In2Ga2B4As5P3 (P1)

This crystal was built from InGaB2As4 (Cm; itself made from GaAs by substitution) by replacing 37.5% of the As by P in an ordered pattern.

Structure relaxed by PBEsol in the program VASP. Also run on that structure: the hybrid HSE06 (VASP). Relaxed separately: the machine-learned potential MACE-MPA-0+D3(BJ).

Computing times, on virtual CPUs of a shared Intel Xeon server
Method | k-points | One run
PBEsol (VASP) | 4×4×4 | 2.8 min on 6 CPUs
r2SCAN (VASP) | 4×4×4 | 7.9 min on 4 CPUs
r2SCANh (VASP) | 2×2×2 | 4.1 min on 12 CPUs
HSE06 (VASP) | 2×2×2 | 4.5 min on 12 CPUs
MACE-MPA-0+D3(BJ) | n/a | under 1 s on 1 CPU
One run is the wall time to compute the 16-atom cell from scratch, at fixed geometry with those k-points, plus any analysis of its bands, orbitals and charges, which differs between methods.

The formation energy's elemental references include orthorhombic P.

The crystal is triclinic (P1). Its primitive cell in POSCAR format:
In2Ga2B4As5P3
1.0
-6.0607 1.8196 -0.0504
-0.002 7.2721 0.0006
1.0484 3.6353 -6.4701
B Ga P As In
4 2 3 5 2
Direct
0.003 0.0184 0.9773
0.0005 0.5009 0.9817
0.5144 0.4914 0.7591
0.5041 0.9885 0.7724
0.49 0.5084 0.2477
0.4839 0.003 0.2425
0.5848 0.6186 0.4722
0.0941 0.1609 0.1314
0.1728 0.0856 0.7437
0.5833 0.1164 0.4735
0.0923 0.6586 0.1358
0.6493 0.1319 0.9154
0.6482 0.627 0.9182
0.1699 0.5914 0.7313
0.9993 0.4908 0.5024
0.0101 0.0081 0.4952

In has 2 As at 2.52 to 2.57 and 2 P at 2.49 to 2.51 Å.

At 0 K, MACE-MPA-0+D3(BJ) finds no imaginary vibration in a supercell of 32 atoms.

Property | PBEsol | HSE06 | MACE-MPA-0+D3(BJ)
Band gap (eV) | 0.16 | 0.86 | n/a
Formation energy (eV/atom) | −0.023 | n/a | 0.011
Volume per atom (Å³) | 17.85 | n/a | 17.88
Bulk modulus (GPa) | n/a | n/a | 83